Relaxed structures: HfZrSn2S4Se4

The amount of N in HfZrSn2S4Se4 was varied, by putting it in place of one S atom (next to 2 Sn and 1 Zr) in cells of 36 and 12 atoms. In each cell the atoms and the lattice relaxed.

HfZrSn2S4Se4 (C2/m), relaxed in r2SCAN+D3(BJ) (VASP):
{"group": "C2/m", "cell": {"a": 12.183, "b": 7.432, "c": 8.758, "beta": 132.4}, "sites": [["Hf", "2b", 0, 0.5, 0], ["S", "4i", 0.2182, 0.5, 0.6708], ["S", "4i", 0.2211, 0, 0.6748], ["Se", "8j", 0.0484, 0.2521, 0.8315], ["Sn", "4f", 0.25, 0.25, 0.5], ["Zr", "2a", 0, 0, 0]]}

N substituting for S (next to 2 Sn and 1 Zr) in HfZrSn2S4Se4 (C2/m), 8.33% N, relaxed in r2SCAN+D3(BJ) (VASP):
36
Lattice="-5.9217 0 6.3501 6.1739 0 6.5823 -6.0478 11.0364 -0.1161" pbc="T T T"
Se -1.637 1.867 1.05
S -4.621 7.322 2.013
S 1.397 0 2.078
Sn -6.006 9.227 3.08
Sn 0.042 1.81 3.196
Sn 0.024 5.549 3.24
S -7.402 7.37 4.211
S -1.355 3.666 4.327
S -1.352 0 4.381
S -1.343 7.404 4.362
Se -4.286 1.884 5.346
Se -4.331 5.521 5.285
Se -4.335 9.211 5.255
Se 1.712 1.826 5.371
Se 1.716 5.516 5.401
Hf -5.912 3.663 6.349
Zr -5.937 7.365 6.363
Hf 0.136 0 6.482
Zr 0.111 3.671 6.48
Hf 0.136 7.373 6.465
Se -7.546 5.511 7.419
Se -1.498 5.525 7.535
Se -7.524 9.243 7.485
Se -1.511 9.169 7.516
Se -1.476 1.794 7.601
S 1.66 0 8.523
S -4.495 3.714 8.479
S -4.494 7.398 8.516
S 1.554 3.638 8.632
Sn -5.859 9.32 9.643
Sn 0.151 5.488 9.706
Sn 0.189 1.716 9.759
N -0.591 0 10.769
S -1.217 3.633 10.829
Se -4.16 9.153 11.812
Zr 0.053 0 12.661

N substituting for S (next to 2 Sn and 1 Zr) in HfZrSn2S4Se4 (C2/m), 8.33% N, relaxed in PBE+D3(BJ) (VASP):
36
Lattice="-5.7701 0 6.3345 6.0359 0 6.5849 -5.903 11.0012 -0.1252" pbc="T T T"
Se -1.654 1.863 1.051
S 1.416 0 2.044
S -4.45 7.296 1.99
Sn -5.849 9.196 3.072
Sn 0.054 1.805 3.197
Sn 0.026 5.533 3.234
S -7.274 7.347 4.215
S -1.371 3.654 4.34
S -1.352 0 4.394
S -1.359 7.377 4.375
Se -4.119 1.87 5.342
Se -4.153 5.504 5.279
Se -4.155 9.178 5.25
Se 1.748 1.823 5.375
Se 1.75 5.497 5.404
Hf -5.752 3.655 6.336
Zr -5.788 7.34 6.331
Hf 0.15 0 6.485
Zr 0.115 3.662 6.456
Hf 0.151 7.346 6.462
Se -7.413 5.493 7.391
Se -1.51 5.508 7.516
Se -1.521 9.139 7.511
Se -7.394 9.206 7.454
Se -1.491 1.795 7.579
S 1.683 0 8.51
S -4.317 3.705 8.45
S -4.331 7.378 8.477
S 1.572 3.623 8.602
Sn -5.716 9.284 9.623
Sn 0.187 1.717 9.748
Sn 0.158 5.468 9.693
N -0.608 0 10.772
S -1.226 3.624 10.835
Se -3.986 9.131 11.801
Zr 0.057 0 12.66

N substituting for S (next to 2 Sn and 1 Zr) in HfZrSn2S4Se4 (C2/m), 25% N, relaxed in r2SCAN+D3(BJ) (VASP):
12
Lattice="-5.9998 3.5874 -0.2202 5.9998 3.5874 0.2202 -0.2418 -3.5874 -6.4606" pbc="T T T"
Hf -0.207 0 -6.453
Se -1.89 -1.743 -5.323
Se -1.89 1.743 -5.323
S 1.276 0 -4.406
S 1.094 3.587 -4.352
Sn -0.19 -1.72 -3.19
Sn -0.19 1.72 -3.19
N -0.936 0 -2.143
S -1.537 3.587 -2.019
Se 1.623 1.811 -1.05
Se 1.623 5.364 -1.05
Zr -0.23 0 -0.264

N substituting for S (next to 2 Sn and 1 Zr) in HfZrSn2S4Se4 (C2/m), 25% N, relaxed in PBE+D3(BJ) (VASP):
12
Lattice="-5.8733 3.5771 -0.2149 5.8733 3.5771 0.2149 -0.2311 -3.5771 -6.4575" pbc="T T T"
Hf -0.189 0 -6.453
Se -1.9 -1.739 -5.333
Se -1.9 1.739 -5.333
S 1.299 0 -4.405
S 1.118 3.577 -4.363
Sn -0.191 -1.719 -3.192
Sn -0.191 1.719 -3.192
N -0.954 0 -2.133
S -1.553 3.577 -2.011
Se 1.65 1.799 -1.037
Se 1.65 5.355 -1.037
Zr -0.226 0 -0.257
